Computed properties of PbSnCl6 (R3)

This crystal was modelled from PbSnI6 (R3; itself made from BiI3 by substitution) by replacing I by Cl.

PBE+D3(BJ): plane-wave DFT (Quantum ESPRESSO), gave the structure
HSE06: hybrid DFT (VASP), at the PBE+D3(BJ) geometry
PET-OMat-S+D3(BJ): machine-learned potential, relaxed for itself
PBEsol+D3(BJ): plane-wave DFT (GPAW), relaxed for itself

Computing times, on virtual CPUs of a shared server
Method | k-points | One run
PBE+D3(BJ) (Quantum ESPRESSO) | 4×4×4 | 1.7 min on 1 CPU
PBEsol+D3(BJ) (GPAW) | 4×4×4 | not given
HSE06 (VASP) | 3×3×3 | not given
PET-OMat-S+D3(BJ) | n/a | under 1 s on 1 CPU
One run is the wall time to compute the 8-atom cell from scratch, at fixed geometry with those k-points, plus any analysis of its bands, orbitals and charges, which differs between methods.

Spin-orbit coupling is left out of the properties listed below, though the crystal holds Pb.

Property | PBE+D3(BJ) | HSE06 | PET-OMat-S+D3(BJ) | PBEsol+D3(BJ)
Band gap (eV) | 2.51 | 3.70 | n/a | 2.56
Formation energy (eV/atom) | −1.159 | n/a | −1.325 | −1.161
Volume per atom (Å³) | 29.40 | n/a | 29.41 | 27.02
Mean static permittivity | 9.0 | n/a | n/a | n/a
Bulk modulus (GPa) | 12 | n/a | 12 | n/a
Harmonic-mean electron mass (m_e) | 1.426 | n/a | n/a | 1.150

In PBE+D3(BJ) the gap is indirect; the valence edge is mainly Cl p; the conduction edge is mainly Cl p and Sn s.

At 0 K, PBE+D3(BJ) finds no imaginary vibration at the zone centre.

data_PbSnCl6
_symmetry_space_group_name_H-M 'R3'
_symmetry_Int_Tables_number 146
_cell_length_a 6.929
_cell_length_b 6.929
_cell_length_c 16.969
_cell_angle_alpha 90
_cell_angle_beta 90
_cell_angle_gamma 120
loop_
_atom_site_label
_atom_site_fract_x
_atom_site_fract_y
_atom_site_fract_z
Sn1 0 0 0.3355
Cl1 0.0203 0.403 0.0872
Cl2 0.3143 0.2602 0.2521
Pb1 0 0 0.6466

Sn has 6 Cl at 2.46 to 2.48 Å; Pb has 6 Cl at 2.89 to 2.94 Å.